Relaxed structures: AgSbS2

In AgSbS2, one Ag atom in 8 (2-fold site) was replaced by Mn or Cd. All runs used one cell of 32 atoms, in which the atoms and the lattice relaxed.

AgSbS2 (P-1), relaxed in r2SCAN:
{"group": "P-1", "cell": {"a": 4.63, "b": 6.803, "c": 13.272, "alpha": 81.87, "beta": 89.99, "gamma": 70.11}, "sites": [["Ag", "1a", 0, 0, 0], ["Ag", "1b", 0, 0, 0.5], ["Ag", "2i", 0.4911, 0.9999, 0.25], ["S", "2i", 0.0084, 0.2878, 0.8009], ["S", "2i", 0.1988, 0.2175, 0.0858], ["S", "2i", 0.2962, 0.7123, 0.699], ["S", "2i", 0.4163, 0.7824, 0.4142], ["Sb", "2i", 0.2207, 0.5096, 0.3723], ["Sb", "2i", 0.2695, 0.5097, 0.8722]]}

AgSbS2 (P-1), relaxed in r2SCAN+rVV10:
{"group": "P-1", "cell": {"a": 4.466, "b": 6.753, "c": 13.227, "alpha": 81.41, "beta": 89.98, "gamma": 70.7}, "sites": [["Ag", "1a", 0, 0, 0], ["Ag", "1b", 0, 0, 0.5], ["Ag", "2i", 0.4808, 0.9999, 0.25], ["S", "2i", 0.0051, 0.2846, 0.8011], ["S", "2i", 0.2059, 0.2218, 0.0832], ["S", "2i", 0.2897, 0.7157, 0.6988], ["S", "2i", 0.4275, 0.7781, 0.4168], ["Sb", "2i", 0.2147, 0.5051, 0.3744], ["Sb", "2i", 0.2799, 0.5053, 0.8743]]}

Mn substituting for Ag (2-fold site) in AgSbS2 (P-1), 1 in 8, spin-polarized, relaxed in r2SCAN:
32
Lattice="-6.3778 2.2959 0.048 0.0529 9.3414 -0.0683 -4.3377 -2.2604 -12.9597" pbc="T T T"
Ag -4.329 2.422 -12.982
S -5.901 0.973 -11.862
S -5.919 5.658 -11.933
Sb -7.739 2.501 -11.321
Sb -7.743 7.205 -11.343
S -9.286 5.465 -10.461
S -9.284 0.798 -10.322
Ag -4.844 4.757 -9.761
Ag -4.868 0.123 -9.679
S -6.766 3.129 -9.077
S -6.74 7.78 -9.095
Sb -8.304 4.873 -8.134
Sb -8.256 9.522 -8.142
S -3.772 5.764 -7.677
S -3.752 1.048 -7.574
Ag -5.126 2.761 -6.606
Mn -5.261 6.442 -5.926
S -6.581 4.419 -5.679
S -6.812 8.177 -5.417
Sb -2.517 -0.123 -4.88
Sb -2.287 4.356 -4.852
S -4.002 1.632 -3.918
S -3.825 6.109 -3.92
Ag -5.887 9.292 -3.337
Ag -5.893 4.421 -3.227
S -1.46 8.607 -2.709
S -1.418 3.846 -2.552
Sb -3.013 2.14 -1.636
Sb -2.951 6.919 -1.623
S -4.835 8.4 -1.187
S -4.842 3.675 -1.086
Ag 0.016 9.31 -0.084

Mn substituting for Ag (2-fold site) in AgSbS2 (P-1), 1 in 8, spin-polarized, relaxed in PBEsol:
32
Lattice="-6.3285 2.1241 0.0849 0.0584 8.6551 0.0584 -4.2923 -2.2712 -12.7349" pbc="T T T"
S -5.878 0.705 -11.668
S -5.903 5.053 -11.703
Sb -7.752 2.281 -11.132
Sb -7.76 6.692 -11.088
S -9.304 0.518 -10.171
S -9.293 4.879 -10.2
Ag -4.902 -0.045 -9.482
Ag -4.89 4.275 -9.498
S -6.742 2.676 -8.797
S -6.723 6.983 -8.785
Sb -8.312 4.437 -7.867
Sb -8.23 8.761 -7.779
S -3.759 0.638 -7.374
S -3.818 5.067 -7.375
Ag -5.22 2.196 -6.341
Mn -5.313 5.757 -5.711
S -6.703 7.599 -5.364
S -6.676 3.775 -5.317
Sb -2.317 -0.293 -4.775
Sb -2.314 3.956 -4.78
S -3.847 1.489 -3.853
S -3.708 5.927 -3.923
Ag -5.748 8.56 -3.282
Ag -5.624 4.347 -3.088
S -1.331 3.664 -2.456
S -1.242 7.985 -2.434
Sb -2.85 1.866 -1.495
Sb -2.837 6.314 -1.328
S -4.676 3.504 -0.982
S -4.724 7.905 -1.029
Ag -0.004 0.05 -0.014
Ag -0.005 4.421 0.009

Mn substituting for Ag (2-fold site) in AgSbS2 (P-1), 1 in 8, spin-polarized, relaxed in r2SCAN+rVV10:
32
Lattice="-6.3419 2.2294 0.07 0.0333 9.0164 -0.0735 -4.2577 -2.1655 -12.9005" pbc="T T T"
Ag -4.256 2.357 -12.935
S -5.859 5.434 -11.89
S -5.84 0.917 -11.841
Sb -7.669 2.475 -11.286
Sb -7.683 7.001 -11.294
S -9.232 5.27 -10.398
S -9.193 0.768 -10.26
Ag -4.801 0.149 -9.654
Ag -4.767 4.674 -9.69
S -6.669 3.031 -9.024
S -6.658 7.491 -9.026
Sb -8.141 9.265 -8.063
Sb -8.22 4.747 -8.048
S -3.705 5.584 -7.589
S -3.69 0.94 -7.508
Ag -5.1 2.622 -6.553
Mn -5.201 6.342 -5.895
S -6.55 4.3 -5.669
S -6.815 8.009 -5.422
Sb -2.52 -0.162 -4.902
Sb -2.295 4.186 -4.864
S -3.969 1.617 -3.91
S -3.854 5.887 -3.873
Ag -5.852 8.953 -3.296
Ag -5.906 4.179 -3.209
S -1.442 8.337 -2.703
S -1.374 3.747 -2.561
Sb -2.961 2.047 -1.602
Sb -2.913 6.647 -1.587
S -4.786 8.165 -1.145
S -4.793 3.598 -1.045
Ag 0.011 8.984 -0.073

Cd substituting for Ag (2-fold site) in AgSbS2 (P-1), 1 in 8, relaxed in r2SCAN:
{"group": "P-1", "cell": {"a": 6.762, "b": 9.309, "c": 13.94, "alpha": 99.56, "beta": 102.3, "gamma": 109.95}, "sites": [["Ag", "1h", 0.5, 0.5, 0.5], ["Ag", "2i", 0.0031, 0.2455, 0.0007], ["Ag", "2i", 0.2447, 0.6155, 0.2483], ["Ag", "2i", 0.2482, 0.1234, 0.2467], ["Cd", "1f", 0.5, 0, 0.5], ["S", "2i", 0.0933, 0.3045, 0.8031], ["S", "2i", 0.0957, 0.8067, 0.8034], ["S", "2i", 0.1853, 0.0483, 0.4087], ["S", "2i", 0.1932, 0.5541, 0.4157], ["S", "2i", 0.3035, 0.4954, 0.085], ["S", "2i", 0.3048, 0.0017, 0.0822], ["S", "2i", 0.4122, 0.6069, 0.6988], ["S", "2i", 0.4135, 0.113, 0.6922], ["Sb", "2i", 0.1223, 0.7018, 0.6265], ["Sb", "2i", 0.1267, 0.213, 0.6283], ["Sb", "2i", 0.3812, 0.5801, 0.8752], ["Sb", "2i", 0.3849, 0.0783, 0.8747]]}

Cd substituting for Ag (2-fold site) in AgSbS2 (P-1), 1 in 8, relaxed in PBEsol:
{"group": "P-1", "cell": {"a": 6.728, "b": 8.623, "c": 13.636, "alpha": 107.34, "beta": 93.05, "gamma": 108.84}, "sites": [["Ag", "1g", 0, 0.5, 0.5], ["Ag", "2i", 0.0004, 0.7547, 0.0015], ["Ag", "2i", 0.0082, 0.3835, 0.7512], ["Ag", "2i", 0.0089, 0.8804, 0.749], ["Cd", "1b", 0, 0, 0.5], ["S", "2i", 0.2104, 0.3346, 0.422], ["S", "2i", 0.2159, 0.838, 0.4158], ["S", "2i", 0.2268, 0.9317, 0.9178], ["S", "2i", 0.2281, 0.4308, 0.9197], ["S", "2i", 0.2712, 0.478, 0.192], ["S", "2i", 0.2753, 0.9839, 0.1935], ["S", "2i", 0.2923, 0.6072, 0.6947], ["S", "2i", 0.2934, 0.1059, 0.6918], ["Sb", "2i", 0.4818, 0.5762, 0.3752], ["Sb", "2i", 0.4916, 0.0884, 0.3748], ["Sb", "2i", 0.4945, 0.7058, 0.1201], ["Sb", "2i", 0.4989, 0.2093, 0.12]]}

Cd substituting for Ag (2-fold site) in AgSbS2 (P-1), 1 in 8, relaxed in r2SCAN+rVV10:
{"group": "P-1", "cell": {"a": 6.743, "b": 8.924, "c": 13.886, "alpha": 99.18, "beta": 103.06, "gamma": 109.35}, "sites": [["Ag", "1h", 0.5, 0.5, 0.5], ["Ag", "2i", 0.0012, 0.2477, 0.9994], ["Ag", "2i", 0.2444, 0.6115, 0.2477], ["Ag", "2i", 0.2486, 0.1192, 0.2478], ["Cd", "1f", 0.5, 0, 0.5], ["S", "2i", 0.0893, 0.2972, 0.8033], ["S", "2i", 0.09, 0.7984, 0.8041], ["S", "2i", 0.1874, 0.0599, 0.4132], ["S", "2i", 0.1965, 0.5661, 0.4184], ["S", "2i", 0.3047, 0.5037, 0.0823], ["S", "2i", 0.3058, 0.0076, 0.0814], ["S", "2i", 0.4124, 0.6017, 0.6983], ["S", "2i", 0.4148, 0.1064, 0.6943], ["Sb", "2i", 0.1187, 0.7036, 0.6257], ["Sb", "2i", 0.1268, 0.2152, 0.6274], ["Sb", "2i", 0.3816, 0.5838, 0.877], ["Sb", "2i", 0.3829, 0.0817, 0.8762]]}
